Crystal record: LaAu4In3 (P4/mmm)

LaAu4In3 was modelled from LaAu4Ga3 (P4/mmm) by replacing Ga by In.

We optimised the atoms and lattice with plane-wave r2SCAN in our DFT code, keeping the symmetry. For comparison we relaxed it with the hybrid HSE06 (our DFT code), PBEsol (our DFT code) and the machine-learned potential PET-OMAD-S.

Computing times, on virtual CPUs of a shared AMD EPYC server
Method | k-points | One run
r2SCAN (our DFT code) | 8×8×5 | 68 s on 1 CPU
PBEsol (our DFT code) | 8×8×5 | 83 s on 1 CPU
r2SCAN+rVV10 (VASP) | 8×8×5 | not given
TM (VASP) | 8×8×5 | not given
HSE06 (our DFT code) | 7×7×4 | 61 s on 6 CPUs
HISS (our DFT code) | 7×7×4 | 50 s on 6 CPUs
PET-OMAD-S | n/a | under 1 s on 1 CPU
One run is the wall time to compute the 8-atom cell from scratch, at fixed geometry with those k-points, plus any analysis of its bands, orbitals and charges, which differs between methods.

A machine-learned potential finds that this structure, once disturbed, distorts and gains at least 54 meV per atom. HSE06 tends to make a metal's bands too wide and its moments too large, so a GGA is often nearer to measurement. The density of states is a broadened average over interpolated bands, and can be 20% or more from the value at the Fermi level itself.

Property | Method and value
Formation energy (eV/atom) | r2SCAN gives −0.423, HSE06 gives −0.379, PBEsol gives −0.334, PET-OMAD-S gives −0.315
Volume per atom (Å³) | r2SCAN gives 23.65, HSE06 gives 23.73, PBEsol gives 22.99, PET-OMAD-S gives 23.18
Density of states at E_F (states/eV per atom) | r2SCAN gives 0.46, HSE06 gives 0.40, PBEsol gives 0.49
Highest phonon at Γ (cm⁻¹) | HSE06 gives 180, PBEsol gives 187, PET-OMAD-S gives 182

It has no band gap in r2SCAN, and the states at the Fermi level are mainly In p and La d. It has none in HSE06 or HISS either.

At 0 K, r2SCAN finds a vibration that is very soft or unstable.

The crystal is tetragonal (P4/mmm). Its primitive cell in fractional coordinates:
a, b, c = 4.832, 4.832, 8.105 Å; α, β, γ = 90°, 90°, 90°
In 0 0 0.5
In 0.5 0.5 0.1697
In 0.5 0.5 0.8303
La 0 0 0
Au 0 0.5 0.319
Au 0 0.5 0.681
Au 0.5 0 0.319
Au 0.5 0 0.681